Relaxed structures: Sc3AlN4

In Sc3AlN4, every Sc atom was replaced by Ti, Ga, Y or In. Each began in the structure of Sc3AlN4, and the atoms and the lattice relaxed within its symmetry.

Y3AlN4 (C2/m), unstable to distortion according to a learned potential, relaxed in PBE (VASP):
{"group": "C2/m", "cell": {"a": 11.055, "b": 3.333, "c": 5.861, "beta": 98.82}, "sites": [["Al", "2d", 0, 0.5, 0.5], ["N", "4i", 0.1119, 0, 0.3895], ["N", "4i", 0.1262, 0.5, 0.8705], ["Y", "2a", 0, 0, 0], ["Y", "4i", 0.2499, 0, 0.7445]]}

In3AlN4 (C2/m), relaxed in PBE (VASP):
{"group": "C2/m", "cell": {"a": 10.721, "b": 3.22, "c": 5.615, "beta": 100.06}, "sites": [["Al", "2d", 0, 0.5, 0.5], ["In", "2a", 0, 0, 0], ["In", "4i", 0.249, 0.5, 0.2543], ["N", "4i", 0.1117, 0, 0.3853], ["N", "4i", 0.1202, 0.5, 0.8497]]}

Ti3AlN4 (C2/m), held on the lattice of Sc3AlN4, relaxed in PBE (VASP):
{"group": "C2/m", "cell": {"a": 10.344, "b": 3.123, "c": 5.434, "beta": 99.53}, "sites": [["Al", "2d", 0, 0.5, 0.5], ["N", "4i", 0.1174, 0, 0.3823], ["N", "4i", 0.124, 0.5, 0.865], ["Ti", "2a", 0, 0, 0], ["Ti", "4i", 0.2481, 0, 0.7569]]}
